Relaxed structures: Ga3N2P

In Ga3N2P, every Ga atom was replaced by Al or In. Each began in the structure of Ga3N2P, and the atoms and the lattice relaxed within its symmetry.

Ga3N2P (I-4m2), relaxed in vdW-DF-cx (VASP):
{"group": "I-4m2", "cell": {"a": 3.429, "c": 14.284}, "sites": [["Ga", "2b", 0, 0, 0.5], ["Ga", "4e", 0, 0, 0.1458], ["N", "4f", 0, 0.5, 0.0714], ["P", "2d", 0, 0.5, 0.75]]}

Ga3N2P (I-4m2), relaxed in N12 (VASP):
{"group": "I-4m2", "cell": {"a": 3.401, "c": 14.261}, "sites": [["Ga", "2b", 0, 0, 0.5], ["Ga", "4e", 0, 0, 0.1463], ["N", "4f", 0, 0.5, 0.0717], ["P", "2d", 0, 0.5, 0.75]]}

Ga3N2P (I-4m2), relaxed in r2SCAN+D3(BJ) (our DFT code):
{"group": "I-4m2", "cell": {"a": 3.417, "c": 14.191}, "sites": [["Ga", "2b", 0, 0, 0.5], ["Ga", "4e", 0, 0, 0.1458], ["N", "4f", 0, 0.5, 0.0713], ["P", "2d", 0, 0.5, 0.75]]}

Ga3N2P (I-4m2), relaxed in HSE06 (our DFT code):
{"group": "I-4m2", "cell": {"a": 3.426, "c": 14.282}, "sites": [["Ga", "2b", 0, 0, 0.5], ["Ga", "4e", 0, 0, 0.1455], ["N", "4f", 0, 0.5, 0.0713], ["P", "2d", 0, 0.5, 0.75]]}

Ga3N2P (I-4m2), relaxed in HISS (our DFT code):
{"group": "I-4m2", "cell": {"a": 3.4, "c": 14.2}, "sites": [["Ga", "2b", 0, 0, 0.5], ["Ga", "4e", 0, 0, 0.1455], ["N", "4f", 0, 0.5, 0.0714], ["P", "2d", 0, 0.5, 0.75]]}

Ga3N2P (I-4m2), relaxed in LDA (CP2K):
{"group": "I-4m2", "cell": {"a": 3.403, "c": 14.194}, "sites": [["Ga", "2b", 0, 0, 0.5], ["Ga", "4e", 0, 0, 0.1461], ["N", "4f", 0, 0.5, 0.0716], ["P", "2d", 0, 0.5, 0.75]]}

Al3N2P (I-4m2), relaxed in vdW-DF-cx (VASP):
{"group": "I-4m2", "cell": {"a": 3.391, "c": 13.841}, "sites": [["Al", "2b", 0, 0, 0.5], ["Al", "4e", 0, 0, 0.1403], ["N", "4f", 0, 0.5, 0.0681], ["P", "2d", 0, 0.5, 0.75]]}

Al3N2P (I-4m2), relaxed in N12 (VASP):
{"group": "I-4m2", "cell": {"a": 3.351, "c": 13.542}, "sites": [["Al", "2b", 0, 0, 0.5], ["Al", "4e", 0, 0, 0.1391], ["N", "4f", 0, 0.5, 0.0676], ["P", "2d", 0, 0.5, 0.75]]}

Al3N2P (I-4m2), relaxed in r2SCAN+D3(BJ) (our DFT code):
{"group": "I-4m2", "cell": {"a": 3.365, "c": 13.81}, "sites": [["Al", "2b", 0, 0, 0.5], ["Al", "4e", 0, 0, 0.1406], ["N", "4f", 0, 0.5, 0.0684], ["P", "2d", 0, 0.5, 0.75]]}

Al3N2P (I-4m2), relaxed in HISS (our DFT code):
{"group": "I-4m2", "cell": {"a": 3.36, "c": 13.789}, "sites": [["Al", "2b", 0, 0, 0.5], ["Al", "4e", 0, 0, 0.1406], ["N", "4f", 0, 0.5, 0.0683], ["P", "2d", 0, 0.5, 0.75]]}

Al3N2P (I-4m2), relaxed in LDA (CP2K):
{"group": "I-4m2", "cell": {"a": 3.347, "c": 13.749}, "sites": [["Al", "2b", 0, 0, 0.5], ["Al", "4e", 0, 0, 0.1407], ["N", "4f", 0, 0.5, 0.0684], ["P", "2d", 0, 0.5, 0.75]]}

In3N2P (I-4m2), relaxed in r2SCAN (our DFT code):
{"group": "I-4m2", "cell": {"a": 3.775, "c": 15.616}, "sites": [["In", "2b", 0, 0, 0.5], ["In", "4e", 0, 0, 0.1464], ["N", "4f", 0, 0.5, 0.0719], ["P", "2d", 0, 0.5, 0.75]]}

In3N2P (I-4m2), relaxed in PBEsol (our DFT code):
{"group": "I-4m2", "cell": {"a": 3.756, "c": 15.629}, "sites": [["In", "2b", 0, 0, 0.5], ["In", "4e", 0, 0, 0.1465], ["N", "4f", 0, 0.5, 0.0721], ["P", "2d", 0, 0.5, 0.75]]}

In3N2P (I-4m2), relaxed in vdW-DF-cx (VASP):
{"group": "I-4m2", "cell": {"a": 3.77, "c": 15.657}, "sites": [["In", "2b", 0, 0, 0.5], ["In", "4e", 0, 0, 0.1465], ["N", "4f", 0, 0.5, 0.072], ["P", "2d", 0, 0.5, 0.75]]}

In3N2P (I-4m2), relaxed in N12 (VASP):
{"group": "I-4m2", "cell": {"a": 3.742, "c": 15.608}, "sites": [["In", "2b", 0, 0, 0.5], ["In", "4e", 0, 0, 0.1475], ["N", "4f", 0, 0.5, 0.0726], ["P", "2d", 0, 0.5, 0.75]]}

In3N2P (I-4m2), relaxed in r2SCAN+D3(BJ) (our DFT code):
{"group": "I-4m2", "cell": {"a": 3.764, "c": 15.537}, "sites": [["In", "2b", 0, 0, 0.5], ["In", "4e", 0, 0, 0.1464], ["N", "4f", 0, 0.5, 0.0718], ["P", "2d", 0, 0.5, 0.75]]}

In3N2P (I-4m2), relaxed in HSE06 (our DFT code):
{"group": "I-4m2", "cell": {"a": 3.761, "c": 15.621}, "sites": [["In", "2b", 0, 0, 0.5], ["In", "4e", 0, 0, 0.1465], ["N", "4f", 0, 0.5, 0.072], ["P", "2d", 0, 0.5, 0.75]]}

In3N2P (I-4m2), relaxed in HISS (our DFT code):
{"group": "I-4m2", "cell": {"a": 3.733, "c": 15.505}, "sites": [["In", "2b", 0, 0, 0.5], ["In", "4e", 0, 0, 0.1465], ["N", "4f", 0, 0.5, 0.0719], ["P", "2d", 0, 0.5, 0.75]]}

Al3N2P (I-4m2), held on the lattice of Ga3N2P, relaxed in r2SCAN (our DFT code):
{"group": "I-4m2", "cell": {"a": 3.428, "c": 14.251}, "sites": [["Al", "2b", 0, 0, 0.5], ["Al", "4e", 0, 0, 0.1418], ["N", "4f", 0, 0.5, 0.0689], ["P", "2d", 0, 0.5, 0.75]]}

Al3N2P (I-4m2), held on the lattice of Ga3N2P, relaxed in PBEsol (our DFT code):
{"group": "I-4m2", "cell": {"a": 3.422, "c": 14.263}, "sites": [["Al", "2b", 0, 0, 0.5], ["Al", "4e", 0, 0, 0.1414], ["N", "4f", 0, 0.5, 0.0688], ["P", "2d", 0, 0.5, 0.75]]}

Al3N2P (I-4m2), held on the lattice of Ga3N2P, relaxed in vdW-DF-cx (VASP):
{"group": "I-4m2", "cell": {"a": 3.429, "c": 14.284}, "sites": [["Al", "2b", 0, 0, 0.5], ["Al", "4e", 0, 0, 0.1415], ["N", "4f", 0, 0.5, 0.0688], ["P", "2d", 0, 0.5, 0.75]]}

Al3N2P (I-4m2), held on the lattice of Ga3N2P, relaxed in N12 (VASP):
{"group": "I-4m2", "cell": {"a": 3.401, "c": 14.26}, "sites": [["Al", "2b", 0, 0, 0.5], ["Al", "4e", 0, 0, 0.1414], ["N", "4f", 0, 0.5, 0.069], ["P", "2d", 0, 0.5, 0.75]]}

Al3N2P (I-4m2), held on the lattice of Ga3N2P, relaxed in r2SCAN+D3(BJ) (our DFT code):
{"group": "I-4m2", "cell": {"a": 3.417, "c": 14.188}, "sites": [["Al", "2b", 0, 0, 0.5], ["Al", "4e", 0, 0, 0.1416], ["N", "4f", 0, 0.5, 0.0689], ["P", "2d", 0, 0.5, 0.75]]}

Al3N2P (I-4m2), held on the lattice of Ga3N2P, relaxed in HSE06 (our DFT code):
{"group": "I-4m2", "cell": {"a": 3.426, "c": 14.282}, "sites": [["Al", "2b", 0, 0, 0.5], ["Al", "4e", 0, 0, 0.1417], ["N", "4f", 0, 0.5, 0.0689], ["P", "2d", 0, 0.5, 0.75]]}

Al3N2P (I-4m2), held on the lattice of Ga3N2P, relaxed in HISS (our DFT code):
{"group": "I-4m2", "cell": {"a": 3.4, "c": 14.201}, "sites": [["Al", "2b", 0, 0, 0.5], ["Al", "4e", 0, 0, 0.1417], ["N", "4f", 0, 0.5, 0.069], ["P", "2d", 0, 0.5, 0.75]]}
